Relaxed structures: InAlPAs

Films of InAlPAs with (010) faces were cut to different thicknesses. Each has the bulk's composition, and bare surfaces. Indices refer to the conventional cell of the ordered crystal (Cm). The in-plane lattice was held at the bulk's, and all atoms relaxed.

InAlPAs (Cm), relaxed in HSE06 (VASP):
{"group": "Cm", "cell": {"a": 13.544, "b": 4.085, "c": 7.079, "beta": 99.97}, "sites": [["Al", "2a", 0.0059, 0.5, 0.5062], ["Al", "2a", 0.2435, 0, 0.7454], ["As", "2a", 0.4275, 0, 0.7914], ["As", "2a", 0.4468, 0.5, 0.3303], ["In", "2a", 0.001, 0, 0.9946], ["In", "2a", 0.2496, 0.5, 0.2549], ["P", "2a", 0.184, 0.5, 0.5778], ["P", "2a", 0.1917, 0, 0.0495]]}

The (010) surface of InAlPAs (Cm), 4.1 Å film, relaxed in HSE06 (VASP):
16
Lattice="7.0795 0.0054 0 -2.3554 13.3376 0 0 0 15.0411" pbc="T T F"
As 1.107 5.797 6.06
P -1.454 9.17 6.281
As 3.25 12.294 6.342
P 3.458 2.247 6.449
In -1.038 6.831 7.106
In 1.407 3.492 7.228
Al 3.71 10.073 7.235
Al 3.737 0.131 7.365
Al 2.559 6.799 7.676
Al 4.888 3.404 7.806
In 0.229 10.16 7.813
In 0.139 0.163 7.935
P 2.28 8.916 8.592
As 4.428 5.625 8.7
P -0.277 2.501 8.76
As -0.071 12.465 8.981

The (010) surface of InAlPAs (Cm), 4.1 Å film, relaxed in PBEsol (VASP):
16
Lattice="7.0626 0.0003 0 -2.3593 13.3234 0 0 0 15.0411" pbc="T T F"
As 1.089 5.787 6.047
P -1.457 9.153 6.273
As 3.23 12.271 6.314
P 3.441 2.241 6.419
In -1.037 6.827 7.135
In 1.409 3.492 7.241
Al 3.698 10.061 7.256
Al 3.732 0.133 7.371
Al 2.552 6.795 7.67
Al 4.878 3.399 7.785
In 0.229 10.154 7.8
In 0.143 0.165 7.906
P 2.262 8.903 8.622
As 4.41 5.609 8.727
P -0.277 2.491 8.768
As -0.09 12.448 8.994

The (010) surface of InAlPAs (Cm), 4.1 Å film, relaxed in r2SCAN (VASP):
16
Lattice="7.084 0.0051 0 -2.3574 13.3435 0 0 0 15.0411" pbc="T T F"
As 1.11 5.802 6.058
P -1.458 9.175 6.282
As 3.249 12.297 6.344
P 3.461 2.246 6.456
In -1.037 6.835 7.108
In 1.407 3.494 7.227
Al 3.711 10.078 7.234
Al 3.74 0.129 7.363
Al 2.561 6.801 7.678
Al 4.89 3.406 7.807
In 0.228 10.166 7.814
In 0.142 0.163 7.933
P 2.282 8.918 8.585
As 4.428 5.625 8.697
P -0.28 2.503 8.759
As -0.069 12.473 8.983

The (010) surface of InAlPAs (Cm), 6.1 Å film, relaxed in HSE06 (VASP):
24
Lattice="7.0795 0.0054 0 -2.3554 13.3376 0 0 0 17.0821" pbc="T T F"
As 3.45 12.39 6.188
As 1.32 5.982 6.266
P -1.353 9.262 6.288
P 3.702 2.411 6.418
In 1.441 3.444 6.839
In -1.087 6.82 6.788
Al 3.772 0.144 6.892
Al 3.651 10.086 6.928
P -0.204 2.45 8.541
Al 4.572 3.105 8.541
As 4.452 5.605 8.541
Al 2.184 6.597 8.541
P 2.271 9.02 8.541
In -0.202 9.868 8.541
As -0.076 12.493 8.541
In 4.461 13.228 8.541
Al 3.772 0.144 10.19
In 1.441 3.444 10.243
Al 3.651 10.086 10.154
In -1.087 6.82 10.294
P 3.702 2.411 10.665
As 1.32 5.982 10.816
P -1.353 9.262 10.794
As 3.45 12.39 10.894

The (010) surface of InAlPAs (Cm), 6.1 Å film, relaxed in PBEsol (VASP):
24
Lattice="7.0626 0.0003 0 -2.3593 13.3234 0 0 0 17.0821" pbc="T T F"
As 3.446 12.38 6.17
As 1.321 5.978 6.251
P -1.344 9.259 6.276
P 3.701 2.414 6.4
In -1.082 6.819 6.806
Al 3.766 0.144 6.904
In 1.445 3.444 6.858
Al 3.639 10.075 6.941
P -0.213 2.437 8.541
Al 4.544 3.082 8.541
As 4.427 5.587 8.541
Al 2.155 6.579 8.541
P 2.244 9.001 8.541
In -0.227 9.84 8.541
As -0.105 12.468 8.541
In 4.413 13.196 8.541
Al 3.639 10.075 10.141
Al 3.766 0.144 10.178
In 1.445 3.444 10.224
In -1.082 6.819 10.276
P 3.701 2.414 10.682
As 1.321 5.978 10.831
P -1.344 9.259 10.806
As 3.446 12.38 10.912

The (010) surface of InAlPAs (Cm), 6.1 Å film, relaxed in r2SCAN (VASP):
24
Lattice="7.084 0.0051 0 -2.3574 13.3435 0 0 0 17.0821" pbc="T T F"
As 3.445 12.393 6.183
As 1.328 5.989 6.264
P -1.355 9.268 6.285
P 3.702 2.409 6.419
In 1.442 3.448 6.838
In -1.083 6.824 6.785
Al 3.771 0.142 6.886
Al 3.654 10.091 6.921
P -0.212 2.449 8.541
Al 4.573 3.105 8.541
As 4.454 5.603 8.541
Al 2.192 6.603 8.541
P 2.28 9.025 8.541
In -0.2 9.871 8.541
As -0.076 12.502 8.541
In 4.458 13.228 8.541
Al 3.771 0.142 10.196
In 1.442 3.448 10.244
Al 3.654 10.091 10.161
In -1.083 6.824 10.297
P 3.702 2.409 10.663
As 1.328 5.989 10.818
P -1.355 9.268 10.797
As 3.445 12.393 10.899

The (010) surface of InAlPAs (Cm), 8.2 Å film, relaxed in HSE06 (VASP):
32
Lattice="7.0795 0.0054 0 -2.3554 13.3376 0 0 0 19.1232" pbc="T T F"
As 1.333 5.983 6.187
As 3.416 12.379 6.156
P -1.32 9.28 6.288
P 3.666 2.402 6.437
In -1.014 6.855 6.881
Al 3.805 0.164 7.024
In 1.456 3.5 6.967
Al 3.727 10.133 7.038
Al 2.275 6.664 8.362
In -0.076 9.914 8.424
In 4.553 13.274 8.374
Al 4.603 3.161 8.458
P -0.199 2.475 8.569
As 4.506 5.643 8.556
P 2.363 9.048 8.609
As -0.018 12.534 8.675
As 1.159 5.865 10.448
P 3.541 2.379 10.514
P -1.376 9.144 10.554
As 3.328 12.312 10.567
In 1.101 3.246 10.699
In 5.73 6.605 10.749
Al 3.425 9.83 10.665
Al 1.098 13.333 10.761
Al 4.905 3.465 12.085
Al 2.627 6.832 12.099
In 0.164 0.187 12.243
In 0.279 10.169 12.156
P 2.488 9.071 12.686
P -0.142 2.611 12.835
As 0.155 12.652 12.937
As 4.593 5.711 12.967

The (010) surface of InAlPAs (Cm), 8.2 Å film, relaxed in PBEsol (VASP):
32
Lattice="7.0626 0.0003 0 -2.3593 13.3234 0 0 0 19.1232" pbc="T T F"
As 3.41 12.368 6.133
As 1.326 5.977 6.168
P -1.31 9.275 6.291
P 3.659 2.403 6.415
In -1.008 6.855 6.915
Al 3.806 0.165 7.039
In 1.461 3.504 6.989
Al 3.72 10.13 7.063
Al 2.253 6.652 8.353
In -0.088 9.894 8.438
In 4.523 13.249 8.365
Al 4.579 3.144 8.453
P -0.205 2.466 8.568
As 4.482 5.626 8.57
P 2.344 9.031 8.62
As -0.036 12.513 8.685
As 1.143 5.851 10.438
P 3.524 2.37 10.503
P -1.385 9.127 10.556
As 3.303 12.287 10.553
In 1.092 3.233 10.686
Al 3.4 9.806 10.67
In 5.702 6.587 10.758
Al 1.073 13.314 10.77
Al 4.899 3.469 12.06
Al 2.626 6.826 12.084
In 0.281 10.165 12.134
In 0.172 0.193 12.208
P 2.48 9.065 12.708
P -0.131 2.613 12.833
As 4.589 5.706 12.991
As 0.146 12.639 12.955

The (010) surface of InAlPAs (Cm), 8.2 Å film, relaxed in r2SCAN (VASP):
32
Lattice="7.084 0.0051 0 -2.3574 13.3435 0 0 0 19.1232" pbc="T T F"
As 1.34 5.99 6.188
As 3.415 12.384 6.153
P -1.321 9.286 6.288
P 3.668 2.401 6.441
In -1.012 6.858 6.877
Al 3.805 0.161 7.013
In 1.456 3.502 6.963
Al 3.727 10.137 7.027
Al 2.279 6.669 8.365
In -0.076 9.919 8.427
In 4.553 13.276 8.377
Al 4.604 3.162 8.46
P -0.204 2.476 8.566
As 4.506 5.641 8.55
P 2.37 9.053 8.604
As -0.016 12.542 8.671
P 3.549 2.381 10.519
As 1.163 5.871 10.452
P -1.382 9.148 10.557
As 3.327 12.313 10.573
In 1.103 3.247 10.696
In 5.732 6.605 10.747
Al 3.426 9.834 10.663
Al 1.1 13.341 10.758
Al 4.906 3.466 12.096
Al 2.626 6.832 12.11
In 0.167 0.187 12.246
In 0.277 10.174 12.16
P 2.489 9.072 12.682
P -0.143 2.615 12.835
As 0.161 12.662 12.936
As 4.594 5.712 12.97

The (010) surface of InAlPAs (Cm), 10.2 Å film, relaxed in HSE06 (VASP):
40
Lattice="7.0795 0.0054 0 -2.3554 13.3376 0 0 0 21.1642" pbc="T T F"
As 3.462 12.39 6.148
As 1.366 6.023 6.254
P -1.311 9.301 6.301
P 3.723 2.435 6.467
In -1.007 6.877 6.847
In 1.504 3.523 6.943
Al 3.844 0.178 6.964
Al 3.728 10.141 7.03
In 4.568 13.282 8.394
P -0.169 2.485 8.523
Al 4.633 3.17 8.519
As 4.503 5.641 8.488
Al 2.274 6.67 8.463
In -0.094 9.923 8.472
P 2.345 9.059 8.599
As -0.006 12.54 8.571
Al 3.496 0.021 10.582
P 3.619 2.407 10.582
In 1.159 3.243 10.582
As 1.219 5.9 10.582
In 5.76 6.62 10.582
P -1.373 9.169 10.582
Al 3.423 9.872 10.582
As 3.382 12.351 10.582
P -0.169 2.485 12.641
Al 4.633 3.17 12.645
P 2.345 9.059 12.565
As -0.006 12.54 12.593
As 4.503 5.641 12.676
Al 2.274 6.67 12.701
In -0.094 9.923 12.692
In 4.568 13.282 12.77
Al 3.728 10.141 14.135
Al 3.844 0.178 14.2
In 1.504 3.523 14.222
In -1.007 6.877 14.318
P 3.723 2.435 14.697
As 1.366 6.023 14.911
P -1.311 9.301 14.863
As 3.462 12.39 15.017

The (010) surface of InAlPAs (Cm), 10.2 Å film, relaxed in PBEsol (VASP):
40
Lattice="7.0626 0.0003 0 -2.3593 13.3234 0 0 0 21.1642" pbc="T T F"
As 3.463 12.382 6.127
As 1.364 6.018 6.24
P -1.303 9.299 6.296
P 3.723 2.441 6.452
In -0.998 6.88 6.875
Al 3.849 0.181 6.976
In 1.512 3.527 6.975
Al 3.72 10.138 7.049
In 4.536 13.256 8.393
P -0.172 2.475 8.527
Al 4.614 3.154 8.52
As 4.48 5.624 8.489
Al 2.252 6.657 8.46
In -0.111 9.903 8.48
P 2.321 9.043 8.601
As -0.024 12.518 8.569
Al 3.477 0.018 10.582
P 3.604 2.401 10.582
In 1.152 3.233 10.582
As 1.206 5.888 10.582
In 5.734 6.604 10.582
P -1.383 9.154 10.582
Al 3.398 9.85 10.582
As 3.36 12.329 10.582
P -0.172 2.475 12.637
Al 4.614 3.154 12.644
P 2.321 9.043 12.564
As -0.024 12.518 12.595
As 4.48 5.624 12.675
Al 2.252 6.657 12.704
In -0.111 9.903 12.685
In 4.536 13.256 12.771
Al 3.72 10.138 14.115
Al 3.849 0.181 14.188
In 1.512 3.527 14.189
In -0.998 6.88 14.289
P 3.723 2.441 14.713
As 1.364 6.018 14.924
P -1.303 9.299 14.868
As 3.463 12.382 15.038

The (010) surface of InAlPAs (Cm), 10.2 Å film, relaxed in r2SCAN (VASP):
40
Lattice="7.084 0.0051 0 -2.3574 13.3435 0 0 0 21.1642" pbc="T T F"
As 3.459 12.394 6.14
As 1.372 6.03 6.251
P -1.314 9.307 6.296
P 3.724 2.434 6.467
In -1.005 6.881 6.844
In 1.504 3.526 6.939
Al 3.844 0.177 6.954
Al 3.728 10.146 7.017
In 4.567 13.285 8.392
P -0.173 2.486 8.521
Al 4.635 3.17 8.517
As 4.505 5.64 8.486
Al 2.28 6.674 8.462
In -0.095 9.928 8.47
P 2.352 9.063 8.594
As -0.005 12.548 8.567
Al 3.495 0.02 10.582
P 3.624 2.405 10.582
In 1.16 3.244 10.582
As 1.226 5.905 10.582
In 5.768 6.621 10.582
P -1.378 9.174 10.582
Al 3.424 9.875 10.582
As 3.378 12.352 10.582
P -0.173 2.486 12.643
Al 4.635 3.17 12.647
P 2.352 9.063 12.57
As -0.005 12.548 12.597
As 4.505 5.64 12.678
Al 2.28 6.674 12.702
In -0.095 9.928 12.694
In 4.567 13.285 12.772
Al 3.728 10.146 14.147
Al 3.844 0.177 14.21
In 1.504 3.526 14.225
In -1.005 6.881 14.321
P 3.724 2.434 14.697
As 1.372 6.03 14.913
P -1.314 9.307 14.868
As 3.459 12.394 15.024
